Computed properties of In4S2SeTe3 (Imm2)

This crystal was modelled from Sb4S2SeTe3 (Imm2; itself made from Sb2Te3 by substitution) by replacing Sb by In.

Method
The geometry is from r2SCAN (VASP, 450 eV cutoff) under symmetry constraints. Values from PBEsol (VASP) and the machine-learned potential MACE-MPA-0 follow a separate relaxation.

Computing times, on virtual CPUs of a shared Intel Xeon server
Method | k-points | One run
r2SCAN (VASP) | 8×8×8 | 4.2 min on 8 CPUs
PBEsol (VASP) | 8×8×8 | 2.6 min on 6 CPUs
MACE-MPA-0 | n/a | under 1 s on 1 CPU
One run is the wall time to compute the 10-atom cell from scratch, at fixed geometry with those k-points, plus any analysis of its bands, orbitals and charges, which differs between methods.

A machine-learned potential finds that this structure, once disturbed, distorts and gains at least 11 meV per atom. The formation energy's elemental references include the S8 molecule. The density of states is a broadened average over interpolated bands, and can be 20% or more from the value at the Fermi level itself.

Structure
{"space_group": "Imm2 (No. 44)", "abc_angstrom": [4.161, 5.712, 22.526], "angles": [90, 90, 90], "sites": [["S", "2a", 0, 0, 0.1245], ["S", "2a", 0, 0, 0.693], ["Se", "2b", 0.5, 0, 0.0025], ["In", "2b", 0, 0.5, 0.1109], ["In", "2b", 0.5, 0, 0.4083], ["In", "2b", 0, 0.5, 0.2877], ["In", "2b", 0.5, 0, 0.1926], ["Te", "2a", 0, 0, 0.8797], ["Te", "2a", 0, 0, 0.2937], ["Te", "2a", 0, 0, 0.507]]}

Stability
At 0 K, MACE-MPA-0 finds it unstable, with imaginary vibration at the zone centre (down to 72i cm⁻¹).

Properties
Method | Formation energy (eV/atom) | Volume per atom (Å³) | Density of states at E_F (states/eV per atom)
r2SCAN | −0.321 | 26.77 | 0.30
PBEsol | −0.239 | 25.74 | 0.35
MACE-MPA-0 | −0.235 | 27.51 | n/a

It has no band gap in r2SCAN, and the states at the Fermi level are mainly In s, Te p and Se p.